Relaxed structures: ScIn2AlN4

In ScIn2AlN4, every In atom was replaced by Ga or Y. Each began in the structure of ScIn2AlN4, and the atoms and the lattice relaxed within its symmetry.

ScIn2AlN4 (P2/m), relaxed in PBEsol (Quantum ESPRESSO):
{"group": "P2/m", "cell": {"a": 5.461, "b": 3.169, "c": 5.473, "beta": 109.44}, "sites": [["Al", "1f", 0, 0.5, 0.5], ["In", "1e", 0.5, 0.5, 0], ["In", "1g", 0.5, 0, 0.5], ["N", "2m", 0.2265, 0, 0.7302], ["N", "2n", 0.2306, 0.5, 0.2531], ["Sc", "1a", 0, 0, 0]]}

ScIn2AlN4 (P2/m), relaxed in TM (VASP):
{"group": "P2/m", "cell": {"a": 5.491, "b": 3.179, "c": 5.493, "beta": 109.44}, "sites": [["Al", "1f", 0, 0.5, 0.5], ["In", "1e", 0.5, 0.5, 0], ["In", "1g", 0.5, 0, 0.5], ["N", "2m", 0.2244, 0, 0.7283], ["N", "2n", 0.2302, 0.5, 0.2546], ["Sc", "1a", 0, 0, 0]]}

ScGa2AlN4 (P2/m), relaxed in TM (VASP):
{"group": "P2/m", "cell": {"a": 5.186, "b": 3.036, "c": 5.233, "beta": 109.37}, "sites": [["Al", "1f", 0, 0.5, 0.5], ["Ga", "1e", 0.5, 0.5, 0], ["Ga", "1g", 0.5, 0, 0.5], ["N", "2m", 0.2485, 0, 0.7353], ["N", "2n", 0.2527, 0.5, 0.263], ["Sc", "1a", 0, 0, 0]]}

ScY2AlN4 (P2/m), relaxed in TM (VASP):
{"group": "P2/m", "cell": {"a": 5.644, "b": 3.259, "c": 5.686, "beta": 110.25}, "sites": [["Al", "1f", 0, 0.5, 0.5], ["N", "2m", 0.2217, 0, 0.7317], ["N", "2n", 0.2334, 0.5, 0.2457], ["Sc", "1a", 0, 0, 0], ["Y", "1e", 0.5, 0.5, 0], ["Y", "1g", 0.5, 0, 0.5]]}

ScGa2AlN4 (P2/m), held on the lattice of ScIn2AlN4, relaxed in PBEsol (Quantum ESPRESSO):
{"group": "P2/m", "cell": {"a": 5.461, "b": 3.169, "c": 5.473, "beta": 109.44}, "sites": [["Al", "1f", 0, 0.5, 0.5], ["Ga", "1e", 0.5, 0.5, 0], ["Ga", "1g", 0.5, 0, 0.5], ["N", "2m", 0.2658, 0, 0.7525], ["N", "2n", 0.2347, 0.5, 0.2739], ["Sc", "1a", 0, 0, 0]]}

ScGa2AlN4 (P2/m), held on the lattice of ScIn2AlN4, relaxed in TM (VASP):
{"group": "P2/m", "cell": {"a": 5.491, "b": 3.178, "c": 5.494, "beta": 109.44}, "sites": [["Al", "1f", 0, 0.5, 0.5], ["Ga", "1e", 0.5, 0.5, 0], ["Ga", "1g", 0.5, 0, 0.5], ["N", "2m", 0.2652, 0, 0.7515], ["N", "2n", 0.2356, 0.5, 0.2762], ["Sc", "1a", 0, 0, 0]]}
